Relaxed structures: YWN3

In YWN3, one N atom in 24 was replaced by O, P or Se. All runs used one cell of 40 atoms, in which the atoms and the lattice relaxed.

YWN3 (R3c), relaxed in r2SCAN50:
{"group": "R3c", "cell": {"a": 5.488, "c": 13.709}, "sites": [["N", "18b", 0.0882, 0.3356, 0.3007], ["W", "6a", 0, 0, 0.2418], ["Y", "6a", 0, 0, 0.4992]]}

O substituting for N in YWN3 (R3c), 1 in 24, relaxed in r2SCAN:
40
Lattice="5.6709 -3.2941 4.6938 -5.52 -3.2043 4.5718 0.0021 -6.2838 -4.4812" pbc="T T T"
Y 2.775 -7.923 -2.141
N 1.143 -5.185 -1.957
N 0.508 -8.008 -1.684
N -1.611 -5.973 -1.731
W -0.017 -6.265 -0.894
Y -5.456 -9.431 0.129
Y -2.67 -4.666 0.1
Y 0.071 -9.485 0.166
N -3.819 -6.729 0.414
N -1.094 -2.012 0.37
N -3.024 -9.532 0.481
N 1.769 -6.813 0.46
N -0.302 -4.854 0.468
N 1.708 -2.759 0.507
O -0.972 -7.557 0.618
N 2.398 -9.657 0.678
N 4.53 -7.609 0.678
W 2.851 -7.916 1.445
W -0.015 -3.088 1.385
W -2.868 -7.844 1.483
Y 0.008 -6.351 2.39
Y 2.829 -11.207 2.541
Y 5.554 -6.382 2.504
N -1.551 -3.678 2.622
N 1.23 -8.384 2.823
N -2.243 -6.487 2.823
N -4.354 -4.377 2.753
N 1.251 -4.436 2.81
N 4.007 -3.657 2.788
N -1.526 -9.181 2.865
N 3.299 -6.51 2.923
N 0.554 -11.249 2.971
W 0.056 -9.502 3.731
W -2.811 -4.753 3.659
W 2.813 -4.764 3.7
Y -2.65 -7.913 4.734
N -1 -5.281 5.01
N -0.351 -8.121 5.21
N 1.765 -6.058 5.179
W 0.109 -6.37 5.976

O substituting for N in YWN3 (R3c), 1 in 24, relaxed in PBEsol:
40
Lattice="5.6019 -3.2383 4.5854 -5.4955 -3.1716 4.5027 0.0046 -6.3164 -4.4782" pbc="T T T"
Y 2.769 -7.942 -2.155
N 1.148 -5.183 -1.933
N 0.494 -7.98 -1.764
N -1.626 -5.966 -1.792
W -0.027 -6.298 -0.913
Y -5.452 -9.451 0.079
Y 0.039 -9.497 0.082
Y -2.711 -4.685 0.059
Y 2.815 -4.728 0.125
N -3.056 -9.506 0.398
N 1.695 -6.779 0.407
N -3.835 -6.71 0.378
N -0.355 -4.82 0.41
N -1.121 -1.991 0.361
N 2.353 -9.603 0.532
O -0.967 -7.555 0.544
N 1.694 -2.755 0.462
N 4.485 -7.567 0.555
W -0.022 -3.119 1.338
W -2.856 -7.872 1.425
W 2.798 -7.936 1.365
Y 0.027 -6.36 2.341
Y -2.802 -1.635 2.29
Y 5.53 -6.363 2.4
N -1.531 -3.62 2.615
N -1.542 -9.124 2.722
N 1.242 -8.327 2.746
N -2.237 -6.425 2.71
N 1.217 -4.391 2.687
N -4.344 -4.34 2.666
N 3.993 -3.593 2.729
N 0.538 -11.181 2.803
N 3.273 -6.436 2.782
W 0.043 -9.507 3.617
W -2.789 -4.752 3.593
W 2.787 -4.761 3.602
N -1.066 -5.207 4.919
N -0.383 -8.033 5.039
N 1.723 -5.98 5.02
W 0.06 -6.346 5.857

P substituting for N in YWN3 (R3c), 1 in 24, relaxed in r2SCAN:
40
Lattice="5.3288 -3.0786 4.3806 -5.8491 -3.342 4.8286 0.0317 -6.6519 -4.7673" pbc="T T T"
Y -2.781 -8.251 -2.345
N 0.522 -7.938 -2.349
N -1.741 -6.087 -1.887
N 1.131 -5.15 -1.933
W 0.124 -6.576 -1.228
N 4.133 -7.89 -0.066
Y 2.693 -4.913 -0.111
Y -2.897 -5.244 0.027
Y -0.018 -0.232 0.037
N 1.391 -2.886 0.135
N 2.051 -9.785 0.234
P -1.375 -7.918 0.178
N 1.398 -6.851 0.277
N -0.639 -4.845 0.415
N -3.603 -9.935 0.567
N -4.391 -7.026 0.622
N -1.42 -2.055 0.579
W 2.693 -8.24 0.991
W -0.026 -3.346 1.213
W -3.211 -8.429 1.454
Y -0.06 -6.441 2.195
Y -2.949 -11.5 2.34
N 0.094 -11.297 2.384
N 3.01 -6.363 2.395
Y -5.747 -6.504 2.525
N 3.761 -3.632 2.617
N 0.785 -8.551 2.683
N -2.533 -6.436 2.66
N 0.903 -4.313 2.679
N -2.123 -9.354 2.872
N -1.83 -3.687 2.898
N -4.713 -4.42 2.96
W 2.68 -4.871 3.42
W -0.272 -9.832 3.462
W -2.912 -4.967 3.655
Y -0.178 -3.656 4.645
N 1.134 -6.099 4.765
N -0.893 -8.128 5.072
N -1.704 -5.316 5.197
W -0.286 -6.591 5.844

P substituting for N in YWN3 (R3c), 1 in 24, relaxed in PBEsol:
40
Lattice="5.359 -3.0942 4.3833 -5.787 -3.3145 4.7471 0.0232 -6.5278 -4.6488" pbc="T T T"
N 0.516 -7.843 -2.271
Y -2.783 -8.128 -2.248
N 1.131 -5.044 -1.856
N -1.734 -6.017 -1.817
W 0.122 -6.463 -1.136
Y 2.711 -4.829 -0.041
N 4.174 -7.759 0.055
Y -2.873 -5.128 0.056
Y -0.013 -0.201 0.052
P -1.335 -7.819 0.221
N 1.421 -2.83 0.155
N 2.106 -9.699 0.295
N 1.431 -6.774 0.323
N -0.612 -4.801 0.423
N -3.533 -9.824 0.577
N -4.328 -6.91 0.625
N -1.399 -2.027 0.576
W 2.708 -8.133 1.094
W 0.001 -3.284 1.246
W -3.169 -8.291 1.492
Y -0.046 -6.367 2.228
Y -2.912 -11.368 2.391
N 0.136 -11.219 2.445
N 3.018 -6.363 2.448
Y -5.732 -6.419 2.497
N 3.82 -3.63 2.612
N 0.848 -8.469 2.663
N -2.487 -6.413 2.66
N 0.957 -4.276 2.669
N -2.061 -9.262 2.882
N -4.644 -4.379 2.901
N -1.754 -3.651 2.867
W -0.231 -9.719 3.506
W 2.706 -4.837 3.46
W -2.873 -4.912 3.649
Y -0.122 -3.641 4.634
N 1.206 -6.036 4.745
N -0.814 -8.086 5.023
N -1.637 -5.291 5.157
W -0.221 -6.535 5.834

P substituting for N in YWN3 (R3c), 1 in 24, relaxed in r2SCAN50:
40
Lattice="5.2711 -3.0478 4.3338 -5.8038 -3.3097 4.7982 0.0393 -6.6138 -4.7459" pbc="T T T"
Y -2.751 -8.199 -2.334
N 0.517 -7.86 -2.334
N -1.723 -6.04 -1.882
N 1.134 -5.116 -1.925
W 0.136 -6.524 -1.245
N 4.077 -7.833 -0.073
Y 2.663 -4.88 -0.121
Y -2.861 -5.231 0.026
Y -0.012 -0.239 0.025
N 1.362 -2.84 0.144
N 2.044 -9.714 0.203
P -1.364 -7.847 0.172
N 1.377 -6.806 0.263
N -0.605 -4.799 0.39
N -3.557 -9.849 0.551
N -4.364 -6.99 0.619
N -1.414 -2.038 0.575
W 2.665 -8.196 0.95
W -0.033 -3.328 1.185
W -3.179 -8.386 1.429
Y -0.032 -6.392 2.166
Y -2.914 -11.422 2.301
N 0.055 -11.209 2.369
N 2.948 -6.299 2.38
Y -5.694 -6.458 2.508
N 0.776 -8.511 2.648
N -2.528 -6.368 2.633
N 3.724 -3.623 2.574
N 0.887 -4.265 2.655
N -2.12 -9.277 2.846
N -4.675 -4.378 2.935
N -1.816 -3.67 2.862
W -0.271 -9.755 3.417
W 2.653 -4.825 3.373
W -2.881 -4.928 3.605
Y -0.187 -3.621 4.608
N 1.092 -6.031 4.731
N -0.88 -8.057 5.014
N -1.705 -5.274 5.148
W -0.3 -6.547 5.775

P substituting for N in YWN3 (R3c), 1 in 24, relaxed in HSE06:
40
Lattice="5.3114 -3.07 4.3711 -5.8294 -3.3304 4.8191 0.0333 -6.6291 -4.756" pbc="T T T"
Y -2.769 -8.223 -2.339
N 0.524 -7.902 -2.34
N -1.735 -6.069 -1.88
N 1.133 -5.126 -1.924
W 0.13 -6.548 -1.229
N 4.113 -7.864 -0.061
Y 2.685 -4.899 -0.112
Y -2.881 -5.244 0.024
Y -0.015 -0.237 0.032
N 1.384 -2.868 0.141
N 2.05 -9.759 0.233
P -1.371 -7.883 0.176
N 1.391 -6.832 0.278
N -0.626 -4.829 0.409
N -3.581 -9.897 0.566
N -4.381 -7.006 0.626
N -1.415 -2.047 0.58
W 2.683 -8.219 0.987
W -0.026 -3.337 1.209
W -3.199 -8.404 1.456
Y -0.047 -6.419 2.183
Y -2.927 -11.461 2.332
N 0.079 -11.263 2.388
N 2.989 -6.342 2.396
Y -5.726 -6.477 2.519
N 3.752 -3.628 2.61
N 0.786 -8.532 2.677
N -2.528 -6.411 2.652
N 0.898 -4.297 2.678
N -2.119 -9.32 2.872
N -1.82 -3.677 2.891
N -4.697 -4.403 2.956
W 2.671 -4.854 3.414
W -0.27 -9.799 3.459
W -2.898 -4.95 3.644
Y -0.179 -3.646 4.636
N 1.126 -6.07 4.763
N -0.884 -8.102 5.06
N -1.699 -5.3 5.185
W -0.285 -6.571 5.83

Se substituting for N in YWN3 (R3c), 1 in 24, spin-polarized, relaxed in r2SCAN:
40
Lattice="5.3345 -3.0915 4.404 -5.9105 -3.3968 4.8914 0.0235 -6.6123 -4.7349" pbc="T T T"
Y -2.8 -8.216 -2.285
N 0.478 -7.888 -2.316
N 1.109 -5.135 -1.907
N -1.81 -6.064 -1.822
W 0.062 -6.546 -1.179
Y 2.703 -4.949 -0.076
N 4.145 -7.879 0.013
Y -2.953 -5.172 0.075
N 1.349 -2.914 0.11
Y -0.015 -0.241 0.063
N 2.043 -9.792 0.294
Se -1.344 -8.043 0.299
N 1.401 -6.838 0.331
N -0.662 -4.897 0.463
N -1.449 -2.086 0.602
N -3.698 -9.934 0.713
N -4.387 -6.991 0.652
W 2.678 -8.222 1.044
W -0.035 -3.364 1.213
W -3.418 -8.412 1.636
Y -0.035 -6.431 2.254
N 0.079 -11.289 2.45
N 3 -6.354 2.443
Y -3.012 -11.483 2.459
N -2.579 -6.482 2.704
N 0.916 -4.302 2.684
N 3.786 -3.629 2.652
N 0.756 -8.53 2.758
N -2.143 -9.372 2.959
N -4.754 -4.454 3.01
N -1.868 -3.748 2.951
W -0.3 -9.81 3.518
W 2.691 -4.844 3.454
W -2.956 -5.013 3.708
Y -0.153 -3.809 4.678
N 1.045 -6.129 4.798
N -0.949 -8.174 5.168
N -1.779 -5.375 5.277
W -0.342 -6.634 5.931
Y -0.5 -9.62 6.968

Se substituting for N in YWN3 (R3c), 1 in 24, spin-polarized, relaxed in PBEsol:
40
Lattice="5.3786 -3.1194 4.4158 -5.8174 -3.3539 4.784 0.0168 -6.4856 -4.6086" pbc="T T T"
Y -2.784 -8.082 -2.167
N 0.466 -7.784 -2.237
N 1.113 -5.022 -1.816
N -1.792 -5.98 -1.747
W 0.055 -6.413 -1.086
Y 2.728 -4.844 -0.003
N 4.212 -7.743 0.148
Y -2.914 -5.026 0.096
N 1.378 -2.842 0.13
Y -0.017 -0.208 0.075
N 2.126 -9.703 0.369
Se -1.253 -7.96 0.356
N 1.452 -6.766 0.358
N -0.621 -4.853 0.479
N -4.28 -6.879 0.627
N -1.435 -2.065 0.604
N -3.592 -9.815 0.695
W 2.706 -8.101 1.155
W -0.004 -3.294 1.257
W -3.327 -8.261 1.636
Y 0.006 -6.354 2.288
Y -2.964 -11.35 2.509
N 0.157 -11.215 2.511
N 3.015 -6.363 2.497
N 0.852 -8.449 2.737
N -2.503 -6.456 2.703
N 1.003 -4.253 2.662
N 3.867 -3.64 2.661
N -2.052 -9.273 2.94
N -4.646 -4.402 2.913
N -1.755 -3.712 2.915
W 2.733 -4.821 3.506
W -0.234 -9.697 3.556
W -2.889 -4.952 3.698
Y -0.064 -3.813 4.661
N 1.136 -6.057 4.753
N -0.826 -8.136 5.098
N -1.691 -5.356 5.234
W -0.243 -6.58 5.917
Y -0.413 -9.555 6.914

Se substituting for N in YWN3 (R3c), 1 in 24, spin-polarized, relaxed in r2SCAN50:
40
Lattice="5.2724 -3.0669 4.349 -5.8694 -3.3785 4.8576 0.0292 -6.5969 -4.7092" pbc="T T T"
Y -2.781 -8.204 -2.266
N 0.479 -7.837 -2.294
N 1.085 -5.122 -1.899
N -1.785 -6.055 -1.807
W 0.096 -6.5 -1.204
Y 2.672 -4.922 -0.089
N 4.065 -7.889 0.004
Y -2.933 -5.189 0.092
N 1.303 -2.886 0.112
Y -0.004 -0.265 0.06
N 2.017 -9.755 0.274
Se -1.324 -7.993 0.287
N 1.367 -6.816 0.302
N -0.642 -4.87 0.45
N -4.402 -6.961 0.637
N -1.447 -2.076 0.606
N -3.64 -9.907 0.669
W 2.642 -8.224 1.012
W -0.052 -3.363 1.188
W -3.36 -8.422 1.567
Y -0.018 -6.398 2.224
Y -2.969 -11.436 2.435
N 0.039 -11.21 2.405
N 2.951 -6.298 2.406
Y -5.756 -6.488 2.54
N 3.741 -3.624 2.616
N 0.753 -8.495 2.715
N -2.602 -6.427 2.665
N 0.894 -4.269 2.66
N -1.858 -3.744 2.915
N -2.154 -9.341 2.969
N -4.723 -4.414 2.985
W 2.662 -4.818 3.398
W -0.295 -9.75 3.457
W -2.933 -4.984 3.657
Y -0.176 -3.783 4.642
N 1.005 -6.086 4.755
N -0.949 -8.109 5.105
N -1.787 -5.355 5.218
W -0.363 -6.603 5.851

Se substituting for N in YWN3 (R3c), 1 in 24, spin-polarized, relaxed in HSE06:
40
Lattice="5.3193 -3.0849 4.3954 -5.8917 -3.3858 4.882 0.0256 -6.5888 -4.7218" pbc="T T T"
Y -2.786 -8.187 -2.28
N 0.476 -7.862 -2.301
N 1.107 -5.117 -1.9
N -1.807 -6.044 -1.816
W 0.067 -6.524 -1.174
Y 2.697 -4.942 -0.079
N 4.128 -7.852 0.024
Y -2.938 -5.164 0.074
N 1.347 -2.901 0.121
Y -0.014 -0.243 0.062
N 2.045 -9.767 0.295
Se -1.339 -8.012 0.301
N 1.397 -6.818 0.339
N -0.65 -4.881 0.463
N -1.441 -2.077 0.602
N -3.679 -9.9 0.715
N -4.376 -6.965 0.65
W 2.67 -8.203 1.045
W -0.032 -3.355 1.212
W -3.409 -8.387 1.638
Y -0.021 -6.408 2.244
N 2.985 -6.332 2.446
Y -2.99 -11.443 2.451
N 0.069 -11.251 2.452
N 3.777 -3.623 2.647
N -2.583 -6.457 2.696
N 0.912 -4.288 2.685
N 0.76 -8.507 2.751
N -1.861 -3.738 2.947
N -2.135 -9.338 2.957
N -4.744 -4.438 3.009
W 2.687 -4.827 3.449
W -0.293 -9.774 3.512
W -2.945 -4.996 3.699
Y -0.153 -3.799 4.67
N 1.042 -6.106 4.8
N -0.939 -8.148 5.156
N -1.77 -5.36 5.264
W -0.339 -6.616 5.92
Y -0.493 -9.589 6.947
